Relaxed structures: RbAgF3

In RbAgF3, every Rb atom was replaced by Na, K or Cs. Each began in the structure of RbAgF3, and the atoms and the lattice relaxed within its symmetry.

RbAgF3 (I4/mcm), relaxed in PBEsol (VASP):
{"group": "I4/mcm", "cell": {"a": 6.134, "c": 8.657}, "sites": [["Ag", "4d", 0, 0.5, 0], ["F", "4b", 0, 0.5, 0.25], ["F", "8h", 0.246, 0.254, 0.5], ["Rb", "4a", 0, 0, 0.25]]}

KAgF3 (Pm-3m), unstable to distortion according to a learned potential, relaxed in PBEsol (VASP):
{"group": "Pm-3m", "cell": {"a": 4.304}, "sites": [["Ag", "1b", 0.5, 0.5, 0.5], ["F", "3c", 0, 0.5, 0.5], ["K", "1a", 0, 0, 0]]}

CsAgF3 (I4/mcm), relaxed in PBEsol (VASP):
{"group": "I4/mcm", "cell": {"a": 6.283, "c": 8.688}, "sites": [["Ag", "4d", 0, 0.5, 0], ["Cs", "4a", 0, 0, 0.25], ["F", "4b", 0, 0.5, 0.25], ["F", "8h", 0.236, 0.264, 0.5]]}
